Computed properties of Pt2HgTe3 (P-3m1)

Pt2HgTe3 was modelled from Pt2HgSe3 (P-3m1) by replacing Se by Te.

How was it computed?
Structure relaxed by r2SCAN in the program VASP. Relaxed separately: PBEsol (Quantum ESPRESSO) and the machine-learned potential MACE-MPA-0.

Computing times, on virtual CPUs of a shared server
Method | k-points | One run
r2SCAN (VASP) | 5×5×7 | not given
r2SCAN (GPAW) | 5×5×7 | 16 min on 8 CPUs
PBEsol (Quantum ESPRESSO) | 5×5×7 | not given
LAK (VASP) | 5×5×7 | not given
HSEsol (VASP) | 3×3×4 | not given
MACE-MPA-0 | n/a | under 1 s on 1 CPU
One run is the wall time to compute the 12-atom cell from scratch, at fixed geometry with those k-points, plus any analysis of its bands, orbitals and charges, which differs between methods.

The density of states is a broadened average over interpolated bands, and can be 20% or more from the value at the Fermi level itself.

What does the calculation predict?
Property | r2SCAN | PBEsol | MACE-MPA-0
Formation energy (eV/atom) | −0.408 | −0.307 | −0.370
Volume per atom (Å³) | 25.44 | 24.19 | 26.22
Bulk modulus (GPa) | n/a | n/a | 51
Density of states within 0.4 eV of E_F (states/eV per atom) | 0.23 | 0.26 | n/a

It has no band gap in r2SCAN, and the states at the Fermi level are mainly Te p and Pt d.

What is known of its stability?
At 0 K, MACE-MPA-0 finds no imaginary vibration in a supercell of 24 atoms.

Where are the atoms?
The crystal is trigonal (P-3m1). Its primitive cell in POSCAR format:
Pt2HgTe3
1.0
7.9485 0 0
-3.9743 6.8836 0
0 0 5.5785
Te Pt Hg
6 4 2
Direct
0.8283 0.6565 0.7589
0.8283 0.1717 0.7589
0.3435 0.1717 0.7589
0.1717 0.3435 0.2411
0.1717 0.8283 0.2411
0.6565 0.8283 0.2411
0 0 0
0.5 0.5 0
0 0.5 0
0.5 0 0
0.3333 0.6667 0.684
0.6667 0.3333 0.316